Relaxed structures: Ba2SrCaO4

Shear strain was applied to Ba2SrCaO4 between [100] and [010]. The strain is the decrease of the right angle between them, in hundredths of a radian. Indices refer to the conventional cell of the ordered crystal (P2/m). On the hexagonal axes of the simpler crystal in which Ca and Sr aren't told apart, [010] is of the type <11-20> and [100] is of the type <10-10>. Only the atoms relaxed in the strained cells.

Ba2SrCaO4 (P2/m), relaxed in r2SCAN+D3(BJ) (our DFT code):
{"group": "P2/m", "cell": {"a": 6.395, "b": 3.696, "c": 6.468, "beta": 109.2}, "sites": [["Ba", "1a", 0, 0, 0], ["Ba", "1e", 0.5, 0.5, 0], ["Ca", "1g", 0.5, 0, 0.5], ["O", "2m", 0.25, 0, 0.728], ["O", "2n", 0.2638, 0.5, 0.2741], ["Sr", "1f", 0, 0.5, 0.5]]}

Ba2SrCaO4 (P2/m), relaxed in MS1 (VASP):
{"group": "P2/m", "cell": {"a": 6.459, "b": 3.732, "c": 6.512, "beta": 109.25}, "sites": [["Ba", "1a", 0, 0, 0], ["Ba", "1e", 0.5, 0.5, 0], ["Ca", "1g", 0.5, 0, 0.5], ["O", "2m", 0.25, 0, 0.7304], ["O", "2n", 0.2628, 0.5, 0.2719], ["Sr", "1f", 0, 0.5, 0.5]]}

Ba2SrCaO4 (P2/m), +1.8% shear strain between [100] and [010], relaxed in r2SCAN (our DFT code):
{"group": "P-1", "cell": {"a": 3.711, "b": 6.422, "c": 6.491, "alpha": 70.78, "beta": 89.66, "gamma": 88.97}, "sites": [["Ba", "1a", 0, 0, 0], ["Ba", "1e", 0.5, 0.5, 0], ["Ca", "1g", 0, 0.5, 0.5], ["O", "2i", 0.0014, 0.25, 0.2717], ["O", "2i", 0.4964, 0.2635, 0.7263], ["Sr", "1f", 0.5, 0, 0.5]]}

Ba2SrCaO4 (P2/m), +1.8% shear strain between [100] and [010], relaxed in PBEsol (our DFT code):
{"group": "P-1", "cell": {"a": 3.682, "b": 6.371, "c": 6.435, "alpha": 70.77, "beta": 89.66, "gamma": 88.97}, "sites": [["Ba", "1a", 0, 0, 0], ["Ba", "1e", 0.5, 0.5, 0], ["Ca", "1g", 0, 0.5, 0.5], ["O", "2i", 0.0014, 0.25, 0.271], ["O", "2i", 0.4963, 0.2631, 0.7271], ["Sr", "1f", 0.5, 0, 0.5]]}

Ba2SrCaO4 (P2/m), +1.8% shear strain between [100] and [010], relaxed in MS1 (VASP):
{"group": "P-1", "cell": {"a": 3.732, "b": 6.459, "c": 6.513, "alpha": 70.75, "beta": 89.66, "gamma": 88.97}, "sites": [["Ba", "1a", 0, 0, 0], ["Ba", "1e", 0.5, 0.5, 0], ["Ca", "1g", 0, 0.5, 0.5], ["O", "2i", 0.0013, 0.25, 0.2696], ["O", "2i", 0.4969, 0.2627, 0.7281], ["Sr", "1f", 0.5, 0, 0.5]]}

Ba2SrCaO4 (P2/m), +3.6% shear strain between [100] and [010], relaxed in r2SCAN (our DFT code):
{"group": "P-1", "cell": {"a": 3.712, "b": 6.423, "c": 6.491, "alpha": 70.78, "beta": 89.32, "gamma": 87.94}, "sites": [["Ba", "1a", 0, 0, 0], ["Ba", "1e", 0.5, 0.5, 0], ["Ca", "1g", 0, 0.5, 0.5], ["O", "2i", 0.0028, 0.2502, 0.2717], ["O", "2i", 0.4927, 0.2633, 0.7265], ["Sr", "1f", 0.5, 0, 0.5]]}

Ba2SrCaO4 (P2/m), +3.6% shear strain between [100] and [010], relaxed in PBEsol (our DFT code):
{"group": "P-1", "cell": {"a": 3.683, "b": 6.372, "c": 6.436, "alpha": 70.77, "beta": 89.32, "gamma": 87.94}, "sites": [["Ba", "1a", 0, 0, 0], ["Ba", "1e", 0.5, 0.5, 0], ["Ca", "1g", 0, 0.5, 0.5], ["O", "2i", 0.0028, 0.2502, 0.271], ["O", "2i", 0.4926, 0.2628, 0.7273], ["Sr", "1f", 0.5, 0, 0.5]]}

Ba2SrCaO4 (P2/m), +3.6% shear strain between [100] and [010], relaxed in MS1 (VASP):
{"group": "P-1", "cell": {"a": 3.733, "b": 6.46, "c": 6.513, "alpha": 70.75, "beta": 89.32, "gamma": 87.94}, "sites": [["Ba", "1a", 0, 0, 0], ["Ba", "1e", 0.5, 0.5, 0], ["Ca", "1g", 0, 0.5, 0.5], ["O", "2i", 0.0026, 0.2502, 0.2696], ["O", "2i", 0.4938, 0.2625, 0.7282], ["Sr", "1f", 0.5, 0, 0.5]]}

Ba2SrCaO4 (P2/m), +5.4% shear strain between [100] and [010], relaxed in r2SCAN (our DFT code):
{"group": "P-1", "cell": {"a": 3.713, "b": 6.424, "c": 6.491, "alpha": 70.78, "beta": 88.98, "gamma": 86.91}, "sites": [["Ba", "1a", 0, 0, 0], ["Ba", "1e", 0.5, 0.5, 0], ["Ca", "1g", 0, 0.5, 0.5], ["O", "2i", 0.0042, 0.2504, 0.2716], ["O", "2i", 0.4891, 0.2629, 0.7268], ["Sr", "1f", 0.5, 0, 0.5]]}

Ba2SrCaO4 (P2/m), +5.4% shear strain between [100] and [010], relaxed in PBEsol (our DFT code):
{"group": "P-1", "cell": {"a": 3.684, "b": 6.373, "c": 6.436, "alpha": 70.77, "beta": 88.98, "gamma": 86.91}, "sites": [["Ba", "1a", 0, 0, 0], ["Ba", "1e", 0.5, 0.5, 0], ["Ca", "1g", 0, 0.5, 0.5], ["O", "2i", 0.0042, 0.2505, 0.2709], ["O", "2i", 0.4889, 0.2625, 0.7276], ["Sr", "1f", 0.5, 0, 0.5]]}

Ba2SrCaO4 (P2/m), +5.4% shear strain between [100] and [010], relaxed in r2SCAN+D3(BJ) (our DFT code):
{"group": "P-1", "cell": {"a": 3.697, "b": 6.397, "c": 6.468, "alpha": 70.79, "beta": 88.98, "gamma": 86.91}, "sites": [["Ba", "1a", 0, 0, 0], ["Ba", "1e", 0.5, 0.5, 0], ["Ca", "1g", 0, 0.5, 0.5], ["O", "2i", 0.004, 0.2504, 0.2719], ["O", "2i", 0.4898, 0.2632, 0.7264], ["Sr", "1f", 0.5, 0, 0.5]]}

Ba2SrCaO4 (P2/m), +5.4% shear strain between [100] and [010], relaxed in MS1 (VASP):
{"group": "P-1", "cell": {"a": 3.734, "b": 6.461, "c": 6.513, "alpha": 70.75, "beta": 88.98, "gamma": 86.91}, "sites": [["Ba", "1a", 0, 0, 0], ["Ba", "1e", 0.5, 0.5, 0], ["Ca", "1g", 0, 0.5, 0.5], ["O", "2i", 0.0039, 0.2505, 0.2695], ["O", "2i", 0.4906, 0.2622, 0.7285], ["Sr", "1f", 0.5, 0, 0.5]]}
